Relaxed structures: B3N2P

Hydrostatic pressure was applied to B3N2P. The atoms and the lattice relaxed at each pressure.

B3N2P (I-4m2), relaxed in rSCAN (VASP):
{"group": "I-4m2", "cell": {"a": 2.778, "c": 11.845}, "sites": [["B", "2b", 0, 0, 0.5], ["B", "4e", 0, 0, 0.1457], ["N", "4f", 0, 0.5, 0.5724], ["P", "2c", 0, 0.5, 0.25]]}

B3N2P (I-4m2), at 5 GPa, relaxed in r2SCAN (VASP):
{"group": "I-4m2", "cell": {"a": 2.768, "c": 11.801}, "sites": [["B", "2b", 0, 0, 0.5], ["B", "4e", 0, 0, 0.1455], ["N", "4f", 0, 0.5, 0.5723], ["P", "2c", 0, 0.5, 0.25]]}

B3N2P (I-4m2), at 5 GPa, relaxed in PBEsol (VASP):
{"group": "I-4m2", "cell": {"a": 2.756, "c": 11.796}, "sites": [["B", "2b", 0, 0, 0.5], ["B", "4e", 0, 0, 0.1445], ["N", "4f", 0, 0.5, 0.5722], ["P", "2c", 0, 0.5, 0.25]]}

B3N2P (I-4m2), at 5 GPa, relaxed in rSCAN (VASP):
{"group": "I-4m2", "cell": {"a": 2.762, "c": 11.782}, "sites": [["B", "2b", 0, 0, 0.5], ["B", "4e", 0, 0, 0.1455], ["N", "4f", 0, 0.5, 0.5724], ["P", "2c", 0, 0.5, 0.25]]}

B3N2P (I-4m2), at 10 GPa, relaxed in r2SCAN (VASP):
{"group": "I-4m2", "cell": {"a": 2.752, "c": 11.741}, "sites": [["B", "2b", 0, 0, 0.5], ["B", "4e", 0, 0, 0.1453], ["N", "4f", 0, 0.5, 0.5723], ["P", "2c", 0, 0.5, 0.25]]}

B3N2P (I-4m2), at 10 GPa, relaxed in PBEsol (VASP):
{"group": "I-4m2", "cell": {"a": 2.74, "c": 11.737}, "sites": [["B", "2b", 0, 0, 0.5], ["B", "4e", 0, 0, 0.1443], ["N", "4f", 0, 0.5, 0.5721], ["P", "2c", 0, 0.5, 0.25]]}

B3N2P (I-4m2), at 10 GPa, relaxed in rSCAN (VASP):
{"group": "I-4m2", "cell": {"a": 2.746, "c": 11.723}, "sites": [["B", "2b", 0, 0, 0.5], ["B", "4e", 0, 0, 0.1453], ["N", "4f", 0, 0.5, 0.5723], ["P", "2c", 0, 0.5, 0.25]]}

B3N2P (I-4m2), at 20 GPa, relaxed in r2SCAN (VASP):
{"group": "I-4m2", "cell": {"a": 2.723, "c": 11.632}, "sites": [["B", "2b", 0, 0, 0.5], ["B", "4e", 0, 0, 0.145], ["N", "4f", 0, 0.5, 0.5722], ["P", "2c", 0, 0.5, 0.25]]}

B3N2P (I-4m2), at 20 GPa, relaxed in PBEsol (VASP):
{"group": "I-4m2", "cell": {"a": 2.712, "c": 11.628}, "sites": [["B", "2b", 0, 0, 0.5], ["B", "4e", 0, 0, 0.144], ["N", "4f", 0, 0.5, 0.5721], ["P", "2c", 0, 0.5, 0.25]]}

B3N2P (I-4m2), at 20 GPa, relaxed in rSCAN (VASP):
{"group": "I-4m2", "cell": {"a": 2.718, "c": 11.615}, "sites": [["B", "2b", 0, 0, 0.5], ["B", "4e", 0, 0, 0.1449], ["N", "4f", 0, 0.5, 0.5723], ["P", "2c", 0, 0.5, 0.25]]}
